Relaxed structures: ScAsO4

Films of ScAsO4 with (110) faces were cut to different thicknesses. Each has the bulk's composition, and bare surfaces. Indices refer to the conventional cell of the ordered crystal (I41/amd). The in-plane lattice was held at the bulk's, and all atoms relaxed.

The (110) surface of ScAsO4 (I41/amd), 4.8 Å film, relaxed in PBE (VASP):
12
Lattice="5.7326 0 0 -2.3923 5.2095 0 0 0 17.2106" pbc="T T F"
O 1.307 0.76 6.409
O 2.033 4.45 6.409
As 0 0 7.22
Sc 1.67 2.605 7.575
O -0.28 1.447 8.205
O 3.62 3.763 8.205
O 2.587 1.447 9.005
O 0.754 3.763 9.005
Sc -1.196 2.605 9.635
As 2.866 0 9.991
O 4.173 0.76 10.802
O -0.833 4.45 10.802

The (110) surface of ScAsO4 (I41/amd), 7.2 Å film, relaxed in PBE (VASP):
18
Lattice="5.7326 0 0 -2.3923 5.2095 0 0 0 19.6235" pbc="T T F"
O 1.297 0.769 6.431
O 2.043 4.441 6.431
As 0 0 7.275
Sc 1.67 2.605 7.533
O -0.263 1.438 8.259
O 3.603 3.771 8.259
O 2.713 1.455 8.923
O 0.627 3.754 8.923
As 2.866 0 9.812
Sc -1.196 2.605 9.812
O 4.253 0.468 10.7
O -0.912 4.741 10.7
O 0.254 2.243 11.365
O 3.087 2.966 11.365
Sc 0 0 12.091
As 1.67 2.605 12.349
O 1.513 1.105 13.193
O 1.827 4.105 13.193

The (110) surface of ScAsO4 (I41/amd), 9.7 Å film, relaxed in PBE (VASP):
24
Lattice="5.7326 0 0 -2.3923 5.2095 0 0 0 22.0364" pbc="T T F"
O 1.3 0.77 6.427
O 2.04 4.44 6.427
As 0 0 7.264
Sc 1.67 2.605 7.539
O -0.27 1.44 8.244
O 3.61 3.77 8.244
O 2.707 1.457 8.935
O 0.633 3.753 8.935
As 2.866 0 9.841
Sc -1.196 2.605 9.775
O 4.236 0.496 10.734
O -0.896 4.714 10.734
O 0.3 2.109 11.303
O 3.04 3.1 11.303
As 1.67 2.605 12.195
Sc 0 0 12.261
O 1.829 1.148 13.101
O 1.511 4.061 13.101
O 4.806 1.165 13.792
O -1.466 4.044 13.792
Sc 2.866 0 14.498
As -1.196 2.605 14.773
O 3.236 1.835 15.609
O 0.104 3.374 15.609
